Relaxed structures: NiAuZn3

Films of NiAuZn3 with (010) faces were cut to different thicknesses. Each has the bulk's composition, and bare surfaces. Indices refer to the conventional cell of the ordered crystal (P21/m). The in-plane lattice was held at the bulk's, and all atoms relaxed.

NiAuZn3 (P21/m), relaxed in PBEsol:
{"group": "P2_1/m", "cell": {"a": 5.953, "b": 3.675, "c": 6.195, "beta": 93.1}, "sites": [["Au", "2e", 0.3331, 0.25, 0.943], ["Ni", "2e", 0.2389, 0.75, 0.2754], ["Zn", "2e", 0.0349, 0.75, 0.8466], ["Zn", "2e", 0.1479, 0.25, 0.5411], ["Zn", "2e", 0.4675, 0.75, 0.6496]]}

The (010) surface of NiAuZn3 (P21/m), 3.7 Å film, relaxed in r2SCAN:
10
Lattice="6.2467 -0.0063 0 -0.3307 5.9755 0 0 0 14.8373" pbc="T T F"
Zn 6.208 0.043 6.134
Zn 2.997 2.914 6.166
Zn 2.534 5.699 6.232
Au 0.793 3.951 7.298
Ni 1.547 1.385 7.437
Ni 4.369 4.584 7.401
Au 5.123 2.018 7.539
Zn 3.382 0.27 8.605
Zn 2.919 3.055 8.671
Zn -0.292 5.926 8.704

The (010) surface of NiAuZn3 (P21/m), 3.7 Å film, relaxed in PBEsol:
10
Lattice="6.1947 0.0002 0 -0.3218 5.9448 0 0 0 14.8373" pbc="T T F"
Zn 6.148 0.053 6.129
Zn 2.98 2.895 6.164
Zn 2.535 5.69 6.226
Au 0.794 3.938 7.292
Ni 1.526 1.389 7.437
Ni 4.347 4.556 7.401
Au 5.079 2.007 7.545
Zn 3.338 0.255 8.611
Zn 2.893 3.05 8.673
Zn -0.275 5.892 8.708

The (010) surface of NiAuZn3 (P21/m), 5.5 Å film, relaxed in r2SCAN:
15
Lattice="6.2467 -0.0063 0 -0.3307 5.9755 0 0 0 16.6746" pbc="T T F"
Zn 5.292 0.184 6.481
Zn 3.892 2.74 6.542
Au 0.138 3.981 6.49
Zn 2.513 5.145 6.472
Ni 1.683 1.461 6.713
Zn 3.393 0.826 8.337
Au 5.796 1.97 8.337
Zn 2.026 3.249 8.337
Ni 4.241 4.517 8.337
Zn 0.631 5.754 8.337
Ni 1.683 1.461 9.961
Zn 3.892 2.74 10.133
Zn 5.292 0.184 10.194
Au 0.138 3.981 10.184
Zn 2.513 5.145 10.203

The (010) surface of NiAuZn3 (P21/m), 5.5 Å film, relaxed in PBEsol:
15
Lattice="6.1947 0.0002 0 -0.3218 5.9448 0 0 0 16.6746" pbc="T T F"
Zn 5.293 0.19 6.467
Zn 3.847 2.735 6.532
Au 0.158 3.923 6.486
Zn 2.501 5.142 6.464
Ni 1.628 1.463 6.721
Zn 3.354 0.826 8.337
Au 5.723 1.971 8.337
Zn 2.018 3.251 8.337
Ni 4.242 4.505 8.337
Zn 0.617 5.703 8.337
Ni 1.628 1.463 9.954
Zn 3.847 2.735 10.142
Zn 5.293 0.19 10.208
Au 0.158 3.923 10.188
Zn 2.501 5.142 10.211

The (010) surface of NiAuZn3 (P21/m), 7.3 Å film, relaxed in r2SCAN:
20
Lattice="6.2467 -0.0063 0 -0.3307 5.9755 0 0 0 18.512" pbc="T T F"
Zn 5.33 0.199 6.456
Zn 3.832 2.735 6.516
Au 0.157 4.012 6.483
Zn 2.519 5.172 6.491
Ni 1.639 1.423 6.704
Ni 4.236 4.515 8.241
Au 5.767 1.992 8.286
Zn 3.341 0.886 8.378
Zn 1.981 3.197 8.353
Zn 0.639 5.77 8.395
Zn 5.277 0.199 10.117
Zn 2.575 5.084 10.134
Zn 3.935 2.773 10.159
Au 0.149 3.977 10.226
Ni 1.68 1.454 10.271
Ni 4.277 4.546 11.808
Zn 3.397 0.797 12.021
Au 5.759 1.957 12.029
Zn 2.084 3.234 11.996
Zn 0.586 5.77 12.056

The (010) surface of NiAuZn3 (P21/m), 7.3 Å film, relaxed in PBEsol:
20
Lattice="6.1947 0.0002 0 -0.3218 5.9448 0 0 0 18.512" pbc="T T F"
Zn 5.327 0.207 6.448
Zn 3.807 2.73 6.513
Au 0.169 3.949 6.484
Zn 2.509 5.158 6.487
Ni 1.604 1.436 6.705
Ni 4.234 4.504 8.248
Au 5.714 1.99 8.306
Zn 3.311 0.88 8.373
Zn 1.979 3.191 8.359
Zn 0.633 5.73 8.381
Zn 5.24 0.215 10.131
Zn 2.562 5.065 10.139
Zn 3.894 2.754 10.153
Au 0.159 3.955 10.206
Ni 1.639 1.441 10.264
Ni 4.269 4.509 11.807
Zn 3.364 0.787 12.025
Au 5.704 1.996 12.028
Zn 2.066 3.215 11.999
Zn 0.546 5.738 12.064
